Crystal record: BaPbSn2S6 (P4/mmm)

This crystal was built from BaPbSn2O6 (P4/mmm; itself made from BaTiO3 by substitution) by replacing O by S.

Method
We optimised the atoms and lattice with plane-wave PBEsol in VASP, keeping the symmetry. We then ran LAK (VASP) on the result. For comparison we relaxed it with the machine-learned potential SevenNet-l3i5.

Computing times, on virtual CPUs of a shared server
Method | k-points | One run
PBEsol (VASP) | 7×7×4 | 3 min on 2 CPUs
LAK (VASP) | 7×7×4 | 6.1 min on 6 CPUs
SevenNet-l3i5 | n/a | under 1 s on 1 CPU
One run is the wall time to compute the 10-atom cell from scratch, at fixed geometry with those k-points, plus any analysis of its bands, orbitals and charges, which differs between methods.

A machine-learned potential finds that this structure, once disturbed, distorts and gains at least 164 meV per atom. The density of states is a broadened average over interpolated bands, and can be 20% or more from the value at the Fermi level itself. In a related crystal, the density of states at E_F still moved on a denser k-mesh. The formation energy's elemental references include the S8 molecule.

Structure
The crystal is tetragonal (P4/mmm). Its primitive cell in fractional coordinates:
a, b, c = 4.972, 4.972, 9.989 Å; α, β, γ = 90°, 90°, 90°
S 0 0 0
S 0.5 0 0.7187
S 0 0.5 0.7187
S 0 0 0.5
S 0.5 0 0.2813
S 0 0.5 0.2813
Sn 0 0 0.7508
Sn 0 0 0.2492
Ba 0.5 0.5 0
Pb 0.5 0.5 0.5

Properties
Method | Formation energy (eV/atom) | Volume per atom (Å³) | Density of states at E_F (states/eV per atom)
PBEsol | −0.566 | 24.69 | 0.36
SevenNet-l3i5 | −0.559 | 25.80 | n/a
LAK | n/a | n/a | 0.27

It has no band gap in PBEsol, and the states at the Fermi level are mainly S p.

Stability
At 0 K, SevenNet-l3i5 finds it unstable, with imaginary vibration at the zone centre (down to 95i cm⁻¹).